Trigonal Be3PbS3Se from first principles

This crystal was modelled from Cd3ZnS3Se (P3m1; itself made from CdS by substitution) by replacing Cd by Be, then replacing Zn by Pb.

We optimised the atoms and lattice with plane-wave HSE06 in our DFT code, keeping the symmetry. For comparison we relaxed it with r2SCAN (our DFT code) and r2SCAN+SOC (our DFT code).

Computing times, on virtual CPUs of a shared AMD EPYC server
Method | k-points | One run
HSE06 (our DFT code) | 8×8×2 | 62 s on 2 CPUs
r2SCAN (our DFT code) | 8×8×2 | 29 s on 1 CPU
r2SCAN+SOC (our DFT code) | 8×8×2 | 50 s on 1 CPU
MGGAC (VASP) | 8×8×2 | not given
B3LYP (VASP) | 6×6×2 | not given
One run is the wall time to compute the 8-atom cell from scratch, at fixed geometry with those k-points, plus any analysis of its bands, orbitals and charges, which differs between methods. Semilocal runs correct the energies, forces and stresses of B3LYP (VASP) for a coarse k-mesh, and a single run's time leaves them out.

A machine-learned potential finds that this structure, once disturbed, distorts and gains at least 34 meV per atom. The formation energy's elemental references include the S8 molecule.

data_Be3PbS3Se
_symmetry_space_group_name_H-M 'P3m1'
_symmetry_Int_Tables_number 156
_cell_length_a 3.596
_cell_length_b 3.596
_cell_length_c 13.406
_cell_angle_alpha 90
_cell_angle_beta 90
_cell_angle_gamma 120
loop_
_atom_site_label
_atom_site_fract_x
_atom_site_fract_y
_atom_site_fract_z
S1 0 0 0.2019
S2 0.3333 0.6667 0.9936
S3 0 0 0.6313
Pb1 0.3333 0.6667 0.7558
Se1 0.3333 0.6667 0.4181
Be1 0.3333 0.6667 0.2438
Be2 0 0 0.0391
Be3 0 0 0.4705

Property | HSE06 | r2SCAN | r2SCAN+SOC
Band gap (eV) | 0.69 | 0.36 | 0.20
Formation energy (eV/atom) | −0.789 | −0.844 | −0.821
Volume per atom (Å³) | 18.76 | 18.90 | 18.88
Harmonic-mean electron mass (m_e) | n/a | 1.095 | n/a
Harmonic-mean hole mass (m_e) | n/a | 0.54 | n/a

In HSE06 the gap is indirect. The hybrid B3LYP in the program VASP disagrees on the band gap, giving 1.19 eV.

At 0 K, HSE06 finds a vibration that is very soft or unstable.